Crystal record: CaVAs2O8 (C2/m)

The starting structure is a calculated one from the Alexandria database (agm002304697).

Our DFT code relaxed the cell in PBEsol, with our DFT code's soft PAW datasets, plane waves to 420 eV, Gaussian smearing of 0.02 eV. That geometry also served for r2SCAN (VASP) and EV93 (VASP). A copy was also relaxed with the machine-learned potential MACE-MPA-0.

Computing times, on virtual CPUs of a shared AMD EPYC server
Method | k-points | One run
PBEsol (our DFT code) | 6×6×4 | 67 s on 1 CPU
EV93 (VASP) | 6×6×4 | not given
r2SCAN (VASP) | 6×6×4 | not given
HSE06 (our DFT code) | 3×3×2 | 84 s on 1 CPU
HSEsol (our DFT code) | 3×3×2 | 70 s on 1 CPU
MACE-MPA-0 | n/a | under 1 s on 1 CPU
PBEsol+DMFT (w2dynamics) | 8×8×6 | not given
One run is the wall time to compute the 12-atom cell from scratch, at fixed geometry with those k-points, plus any analysis of its bands, orbitals and charges, which differs between methods. DMFT's k-points and times are for primitive cells, which can have fewer atoms, and one run covers its bands and all the iterations of its loop.

EV93 is Engel and Vosko's GGA, whose exchange was fitted to atoms' potentials and not to energies. EV93 typically makes a semiconductor's gap 0.6 eV too narrow. Bulk CaVAs2O8 was computed with parallel spins. At its relaxed geometry under PBEsol, the lower of two antiparallel starts ends within 15 meV per magnetic atom, so the true order is left open.

The crystal is monoclinic, C2/m (No. 12), with a = 8.020 Å, b = 5.477 Å, c = 6.965 Å, β = 91.6°. Its sites are O 4i (0.230, 0, 0.527), 4i (0.716, 0, 0.061), 8j (0.014, 0.241, 0.295); Ca 2a (0, 0, 0); V 2c (0, 0, 1/2); As 4i (0.636, 0, 0.277). Ca has 6 O at 2.33 to 2.44 Å; V has 6 O at 1.85 to 1.95 Å; As has 4 O at 1.65 to 1.72 Å.

At 0 K, PBEsol finds no imaginary vibration at the zone centre.

Property | Method and value
Band gap (eV) | PBEsol gives 0.00, r2SCAN gives 0.64, EV93 gives 0.31
Formation energy (eV/atom) | PBEsol gives −1.910
Spin moment per atom (μB) | PBEsol gives 0.08, r2SCAN gives 0.08, EV93 gives 0.08
Volume per atom (Å³) | PBEsol gives 12.74, MACE-MPA-0 gives 13.53
Bulk modulus (GPa) | PBEsol gives 65, MACE-MPA-0 gives 62
Harmonic-mean electron mass (m_e) | r2SCAN gives 2.617, EV93 gives 2.809
Shear modulus (GPa) | PBEsol gives 45, MACE-MPA-0 gives 40

It has no band gap in PBEsol. Local-orbital LDA in the program CP2K has no result, as it didn't converge within the allowed steps. Dynamical mean-field theory (PBEsol+DMFT in w2dynamics; U = 5.8 eV and J = 0.64 eV on V d; a static U of 2 eV on As p and 8 eV on O p) describes the paramagnet at 600 K. Such results depend on U and J, and a gap is typically 0.6 eV off. The paramagnet is an insulator, whose states are 82% V d just below the gap and 83% just above. It has a gap of about 0.5 eV and unscreened d moments of up to 1.0 μB.